Monoclinic IrNi5 from first principles

The starting structure is a calculated one from the Alexandria database (agm005545528).

Method
We optimised the atoms and lattice with plane-wave PBEsol in VASP, keeping the symmetry. We then ran r2SCAN (VASP) and MS-PBEl (VASP) on the result. For comparison we relaxed it with the machine-learned potential PET-OMat-S.

Computing times, on virtual CPUs of a shared Intel Xeon server
Method | k-points | One run
PBEsol (VASP) | 12×12×8 | not given
r2SCAN (VASP) | 12×12×8 | not given
MS-PBEl (VASP) | 12×12×8 | not given
PET-OMat-S | n/a | under 1 s on 1 CPU
PBEsol+DMFT (w2dynamics) | 10×10×8 | 9.2 min on 16 CPUs
One run is the wall time to compute the 6-atom cell from scratch, at fixed geometry with those k-points, plus any analysis of its bands, orbitals and charges, which differs between methods. DMFT's k-points and times are for primitive cells, which can have fewer atoms, and one run covers its bands and all the iterations of its loop.

MS-PBEl is a meta-GGA “made simple”, meant for molecules on metals. The density of states is a broadened average over interpolated bands, and can be 20% or more from the value at the Fermi level itself. The spins were started parallel, and another order may lie lower.

Structure
The crystal is monoclinic (C2/m). Its primitive cell in extended XYZ format, in Å:
6
Lattice="-1.278 -1.7675 -3.752 -1.278 1.7675 -3.752 5.0057 0 0.0011" pbc="T T T"
Ni 0 0 0
Ni -0.036 0 -2.493
Ni 2.486 0 -5.01
Ni 2.499 0 -2.5
Ni -0.049 0 -5.003
Ir 2.503 0 0.001

Properties
Property | Method and value
Formation energy (eV/atom) | PBEsol gives 0.020, PET-OMat-S gives 0.011
Spin moment per atom (μB) | PBEsol gives 0.50, r2SCAN gives 0.78, MS-PBEl gives 0.72
Volume per atom (Å³) | PBEsol gives 11.06, PET-OMat-S gives 11.49
Bulk modulus (GPa) | PET-OMat-S gives 215
Density of states at E_F (states/eV per atom) | PBEsol gives 1.75, r2SCAN gives 1.14, MS-PBEl gives 1.23

It has no band gap in PBEsol, and the states at the Fermi level are mainly Ni d. Dynamical mean-field theory (PBEsol+DMFT in w2dynamics; U = 8.5 eV and J = 0.93 eV on Ni d) describes the paramagnet at 600 K. Such results depend on U and J. The paramagnet is a Fermi liquid. It has a mass enhancement of 1.7 and no large unscreened d moment.

Stability
At 0 K, PET-OMat-S finds no imaginary vibration in a supercell of 48 atoms.